CdBe2STe2 (C222)

CdBe2STe2 was built from CdZn2STe2 (C222; itself made from ZnTe by substitution) by replacing Zn by Be.

How was it computed?
The geometry is from r2SCAN (our DFT code, 500 eV cutoff) under symmetry constraints. Values from the hybrid HSE06 (our DFT code) and PBEsol (our DFT code) follow a separate relaxation.

Computing times, on virtual CPUs of a shared AMD EPYC server
Method | k-points | One run
r2SCAN (our DFT code) | 11×11×4 | 1.8 min on 1 CPU
PBEsol (our DFT code) | 11×11×4 | 64 s on 1 CPU
rSCAN (VASP) | 11×11×4 | not given
HSE06 (our DFT code) | 10×10×4 | 2.1 min on 6 CPUs
HISS (our DFT code) | 10×10×4 | 95 s on 6 CPUs
One run is the wall time to compute the 6-atom cell from scratch, at fixed geometry with those k-points, plus any analysis of its bands, orbitals and charges, which differs between methods.

Spin-orbit coupling is left out of the properties listed below, though the crystal holds Te. The formation energy's elemental references include the S8 molecule.

Where are the atoms?
The crystal is orthorhombic (C222). Its primitive cell in extended XYZ format, in Å:
6
Lattice="1.9631 -3.5022 0 1.9631 3.5022 0 0 0 9.3568" pbc="T T T"
S 1.963 0 4.678
Be 0.982 1.751 5.899
Be 0.982 -1.751 3.458
Cd 1.963 0 0
Te 0.982 1.751 1.967
Te 0.982 -1.751 7.39

Be has 2 S at 2.35 and 2 Te at 2.47 Å; Cd has 4 Te at 2.81 Å.

What does the calculation predict?
Property | r2SCAN | HSE06 | PBEsol
Band gap (eV) | 0.60 | 0.84 | 0.03
Formation energy (eV/atom) | −0.322 | −0.322 | −0.239
Volume per atom (Å³) | 21.44 | 21.12 | 20.65
Bulk modulus (GPa) | n/a | n/a | 65
Harmonic-mean electron mass (m_e) | 0.280 | n/a | n/a
Harmonic-mean hole mass (m_e) | 0.33 | 0.31 | n/a

In r2SCAN the valence edge is mainly Te p; the conduction edge is mainly Cd s and Te p. The hybrid HISS in our DFT code disagrees on the band gap, giving 1.13 eV.

What is known of its stability?
At 0 K, r2SCAN finds it unstable, with imaginary vibration at the zone centre (down to 53i cm⁻¹), though PBEsol finds no imaginary vibration at the zone centre.